Cd2HgZnTe4 (Cm)

The starting structure is that of CdTe (Fm-3m), with 1/4 of the Cd replaced by Zn and 1/4 of the Cd replaced by Hg in one ordered arrangement.

How was it computed?
Structure relaxed by PBEsol in a DFT program. Relaxed separately: the machine-learned potential PET-OMat-S.

Computing times, on virtual CPUs of a shared Intel Xeon (Granite Rapids) server
Method | k-points | One run
PBEsol | 6×3×6 | 2.5 min on 6 CPUs
r2SCAN | 6×3×6 | 7.6 min on 2 CPUs
PET-OMat-S | n/a | under 1 s on 1 CPU
One run is the wall time to compute the 16-atom cell from scratch, at fixed geometry with those k-points, plus any analysis of its bands, orbitals and charges, which differs between methods.

A machine-learned potential finds that this structure, once disturbed, distorts and gains at least 84 meV per atom.

Where are the atoms?
The crystal is monoclinic (Cm). Its primitive cell in extended XYZ format, in Å:
16
Lattice="0 4.2911 0 -0.3559 0 7.8727 14.465 -2.1456 0.6419" pbc="T T T"
Zn 3.022 0 1.985
Zn 6.506 0 4.577
Cd 0.065 2.146 4
Cd 6.853 2.146 0.765
Cd 10.77 0 2.555
Cd 10.155 2.146 6.314
Te 2.007 0 4.456
Te 1.961 2.146 0.825
Te 5.659 0 2.104
Te 9.627 2.146 1.051
Te 12.613 0 6.732
Te 5.723 2.146 5.908
Te 9.131 0 4.838
Te 12.854 2.146 3.254
Hg 13.476 2.146 0.61
Hg 2.984 2.146 6.332

Zn has 4 Te at 2.61 to 2.67 Å.

What is known of its stability?
At 0 K, PET-OMat-S finds it unstable, with imaginary vibration at the zone centre (down to 56i cm⁻¹).

What does the calculation predict?
Formation energy (eV/atom): PBEsol gives −0.234, PET-OMat-S gives −0.293
Volume per atom (Å³): PBEsol gives 30.60, PET-OMat-S gives 33.18

It has no band gap in PBEsol.